Relaxed structures: VF2

One point defect at a time was put into VF2: F vacancy; V vacancy; H interstitial. The perfect cell has 24 atoms. Its lattice was held, and the atoms relaxed.

VF2 (P42/mnm), spin-polarized, relaxed in PBE (VASP):
{"group": "P4_2/mnm", "cell": {"a": 4.829, "c": 3.286}, "sites": [["F", "4g", 0.1935, 0.1935, 0.5], ["V", "2a", 0, 0, 0]]}

A neutral F vacancy in VF2 (P42/mnm), 24-atom cell, spin-polarized, relaxed in PBE (VASP):
{"group": "Imm2", "cell": {"a": 6.829, "b": 13.146, "c": 6.829}, "sites": [["F", "2a", 0, 0, 0.3041], ["F", "2b", 0, 0.5, 0.3072], ["F", "2b", 0, 0.5, 0.6928], ["F", "4d", 0, 0.2479, 0.3086], ["F", "4d", 0, 0.2488, 0.6944], ["F", "8e", 0.1933, 0.1247, 0.9974], ["F", "8e", 0.1938, 0.3755, 0.0021], ["V", "2a", 0, 0, 0.9836], ["V", "2b", 0, 0.5, 0.0002], ["V", "4d", 0, 0.1203, 0.5061], ["V", "4d", 0, 0.2497, 0.0014], ["V", "4d", 0, 0.3741, 0.4997]]}

A neutral V vacancy in VF2 (P42/mnm), 24-atom cell, spin-polarized, relaxed in PBE (VASP):
{"group": "Immm", "cell": {"a": 6.829, "b": 6.829, "c": 13.146}, "sites": [["F", "4e", 0.1916, 0, 0], ["F", "4f", 0.1813, 0, 0.5], ["F", "8l", 0, 0.289, 0.1426], ["F", "8l", 0, 0.3064, 0.3743], ["F", "8m", 0.194, 0, 0.2526], ["V", "2b", 0, 0.5, 0.5], ["V", "4i", 0, 0, 0.128], ["V", "4i", 0, 0, 0.3804], ["V", "4j", 0, 0.5, 0.2461]]}

A neutral H interstitial in VF2 (P42/mnm), 24-atom cell, spin-polarized, relaxed in PBE (VASP):
25
Lattice="-4.8289 4.8289 0 -4.8289 -4.8289 0 4.8289 0 6.5729" pbc="T T T"
V -4.898 -0.075 0.001
V -0.068 0.005 0.024
F -3.432 1.423 0.01
F -3.352 -3.342 0.065
V -2.29 -2.377 1.643
F -3.884 -0.997 1.643
F -6 0.642 1.643
F -1.026 0.935 1.643
V -2.518 2.408 1.643
H -5.504 2.766 1.643
F -3.751 4.098 1.643
F -3.352 -3.342 3.222
V -4.898 -0.075 3.286
V -0.068 0.005 3.263
F -3.432 1.423 3.277
F -1.534 3.265 3.294
F -1.739 -1.312 3.399
F -1.001 -3.915 4.913
V -2.512 -2.449 4.942
F 0.843 -0.96 4.884
F -1.001 0.914 4.947
V -2.512 2.38 4.917
F -3.986 -0.96 4.975
F 3.09 -1.312 6.46
F -1.534 -1.564 6.565
